Monoclinic Cu3Zn2Al5 from first principles

The starting structure is that of AlCu (C2/m), with 2/5 of the Cu replaced by Zn in one ordered arrangement.

How was it computed?
VASP relaxed the cell in PBEsol, with PBE PAW potentials (Al, Cu, Zn), a 500 eV cutoff, Gaussian smearing of 0.1 eV. A copy was also relaxed with the machine-learned potential PET-OMAD-S.

Computing times, on virtual CPUs of a shared server
Method | k-points | One run
PBEsol (VASP) | 8×8×8 | not given
r2SCAN (GPAW) | 8×8×8 | 12 min on 8 CPUs
PET-OMAD-S | n/a | under 1 s on 1 CPU
One run is the wall time to compute the 10-atom cell from scratch, at fixed geometry with those k-points, plus any analysis of its bands, orbitals and charges, which differs between methods.

The density of states is a broadened average over interpolated bands, and can be 20% or more from the value at the Fermi level itself.

Where are the atoms?
data_Cu3Zn2Al5
_symmetry_space_group_name_H-M 'Cm'
_symmetry_Int_Tables_number 8
_cell_length_a 12.097
_cell_length_b 4.174
_cell_length_c 7.03
_cell_angle_alpha 90
_cell_angle_beta 125.2
_cell_angle_gamma 90
loop_
_atom_site_label
_atom_site_fract_x
_atom_site_fract_y
_atom_site_fract_z
Al1 0.495 0 0.504
Al2 0.1568 0 0.4645
Al3 0.8366 0 0.5146
Al4 0.3813 0 0.0227
Al5 0.6283 0 0.0025
Cu1 0.2532 0 0.2365
Cu2 0.1052 0 0.7655
Cu3 0.8984 0 0.2358
Zn1 0.9994 0 0.9932
Zn2 0.7458 0 0.7605

What does the calculation predict?
Formation energy (eV/atom): PBEsol gives −0.079, PET-OMAD-S gives −0.080
Volume per atom (Å³): PBEsol gives 14.50, PET-OMAD-S gives 14.50
Bulk modulus (GPa): PET-OMAD-S gives 95
Density of states at E_F (states/eV per atom): PBEsol gives 0.27

It has no band gap in PBEsol.

What is known of its stability?
At 0 K, PET-OMAD-S finds no imaginary vibration in a supercell of 80 atoms.